Relaxed structures: PtPd2NiSi4

A uniaxial stress strained PtPd2NiSi4 along [010]. Positive strain is tensile. Indices refer to the conventional cell of the ordered crystal (Pm). The atoms and the rest of the lattice relaxed, so that the only stress is the imposed one.

PtPd2NiSi4 (Pm), relaxed in PBE (VASP):
{"group": "Pm", "cell": {"a": 5.519, "b": 3.503, "c": 5.984, "beta": 90.27}, "sites": [["Ni", "1a", 0.0047, 0, 0.8035], ["Pd", "1a", 0.505, 0, 0.695], ["Pd", "1b", 0.4992, 0.5, 0.3103], ["Pt", "1b", 0.9962, 0.5, 0.1849], ["Si", "1a", 0.1667, 0, 0.4331], ["Si", "1a", 0.688, 0, 0.0714], ["Si", "1b", 0.3065, 0.5, 0.9111], ["Si", "1b", 0.8336, 0.5, 0.5908]]}

PtPd2NiSi4 (Pm), +0.75% uniaxial strain along [010], relaxed in PBE (VASP):
{"group": "Pm", "cell": {"a": 5.507, "b": 3.529, "c": 5.961, "beta": 90.27}, "sites": [["Ni", "1a", 0.0048, 0, 0.8038], ["Pd", "1a", 0.505, 0, 0.6949], ["Pd", "1b", 0.4992, 0.5, 0.3105], ["Pt", "1b", 0.9961, 0.5, 0.1846], ["Si", "1a", 0.1662, 0, 0.4318], ["Si", "1a", 0.688, 0, 0.0727], ["Si", "1b", 0.3066, 0.5, 0.9095], ["Si", "1b", 0.834, 0.5, 0.5922]]}

PtPd2NiSi4 (Pm), +1.5% uniaxial strain along [010], relaxed in PBE (VASP):
{"group": "Pm", "cell": {"a": 5.497, "b": 3.556, "c": 5.938, "beta": 90.27}, "sites": [["Ni", "1a", 0.0048, 0, 0.804], ["Pd", "1a", 0.5051, 0, 0.6948], ["Pd", "1b", 0.4992, 0.5, 0.3107], ["Pt", "1b", 0.9961, 0.5, 0.1844], ["Si", "1a", 0.1658, 0, 0.4306], ["Si", "1a", 0.6881, 0, 0.0741], ["Si", "1b", 0.3067, 0.5, 0.9079], ["Si", "1b", 0.8342, 0.5, 0.5935]]}

PtPd2NiSi4 (Pm), +2.25% uniaxial strain along [010], relaxed in PBE (VASP):
{"group": "Pm", "cell": {"a": 5.489, "b": 3.582, "c": 5.915, "beta": 90.25}, "sites": [["Ni", "1a", 0.0047, 0, 0.804], ["Pd", "1a", 0.505, 0, 0.6947], ["Pd", "1b", 0.4992, 0.5, 0.3109], ["Pt", "1b", 0.9961, 0.5, 0.1843], ["Si", "1a", 0.1655, 0, 0.4292], ["Si", "1a", 0.6883, 0, 0.0756], ["Si", "1b", 0.3068, 0.5, 0.9064], ["Si", "1b", 0.8344, 0.5, 0.5949]]}

PtPd2NiSi4 (Pm), +2.25% uniaxial strain along [010], other dimensions held, relaxed in PBE (VASP):
{"group": "Pm", "cell": {"a": 5.519, "b": 3.582, "c": 5.984, "beta": 90.27}, "sites": [["Ni", "1a", 0.0037, 0, 0.8025], ["Pd", "1a", 0.5036, 0, 0.6962], ["Pd", "1b", 0.5005, 0.5, 0.3103], ["Pt", "1b", 0.9972, 0.5, 0.1854], ["Si", "1a", 0.1667, 0, 0.4301], ["Si", "1a", 0.69, 0, 0.0743], ["Si", "1b", 0.3053, 0.5, 0.9081], ["Si", "1b", 0.833, 0.5, 0.5932]]}
